ScSeCl7 (P1)

ScSeCl7 was built from AlSeCl7 (P1) by replacing Al by Sc.

r2SCAN+D3(BJ): meta-GGA DFT (VASP), gave the structure
G0W0@r2SCAN: many-body GW (VASP), at the r2SCAN+D3(BJ) geometry
rev-vdW-DF2: plane-wave DFT (VASP), relaxed for itself

Computing times, on virtual CPUs of a shared Intel Xeon server
Method | k-points | One run
r2SCAN+D3(BJ) (VASP) | 4×3×3 | not given
r2SCAN+D3(BJ) (GPAW) | 4×3×3 | 53 min on 8 CPUs
rev-vdW-DF2 (VASP) | 4×3×3 | not given
HSE06+D3(BJ) (VASP) | 2×2×2 | not given
G0W0@r2SCAN (VASP) | 2×2×2 | not given
One run is the wall time to compute the 18-atom cell from scratch, at fixed geometry with those k-points, plus any analysis of its bands, orbitals and charges, which differs between methods.

The G0W0@r2SCAN gap is rough, as its basis and k-mesh aren't fully converged.

Method | Band gap (eV) | Formation energy (eV/atom) | Volume per atom (Å³)
r2SCAN+D3(BJ) | 3.27 | −1.283 | 28.11
G0W0@r2SCAN | 5.42 | n/a | n/a
rev-vdW-DF2 | 2.79 | −1.219 | 27.84

In r2SCAN+D3(BJ) the gap is nearly direct; the valence edge is mainly Cl p; the conduction edge is mainly Cl p and Se p.

At 0 K, the machine-learned potential PET-MAD-S 1.6+D3(BJ) finds no imaginary vibration in a supercell of 72 atoms.

The crystal is triclinic (P1). Its primitive cell in extended XYZ format, in Å:
18
Lattice="6.4051 0.0485 -0.0633 0.9932 8.2297 0.1129 2.2063 0.5739 9.595" pbc="T T T"
Sc 6.344 0.106 -0.059
Sc 2.994 3.843 4.19
Cl 2.34 2.341 8.078
Cl 2.643 8.042 5.486
Cl 0.966 0.806 1.995
Cl 4.123 6.989 8.659
Cl 2.884 5.526 2.531
Cl 4.085 4.752 5.985
Cl 5.392 3.763 9.431
Cl 4.045 1.946 3.242
Cl 5.234 1.049 6.464
Cl 6.216 7.029 4.229
Cl 5.064 7.82 0.462
Cl 7.303 5.686 7.65
Cl 5.991 4.35 1.112
Cl 7.154 3.404 4.677
Se 6.453 5.634 9.627
Se 6.194 0.689 4.56

Sc has 4 Cl at 2.29 to 2.37 Å; Se has 6 Cl at 2.15 to 2.91 Å.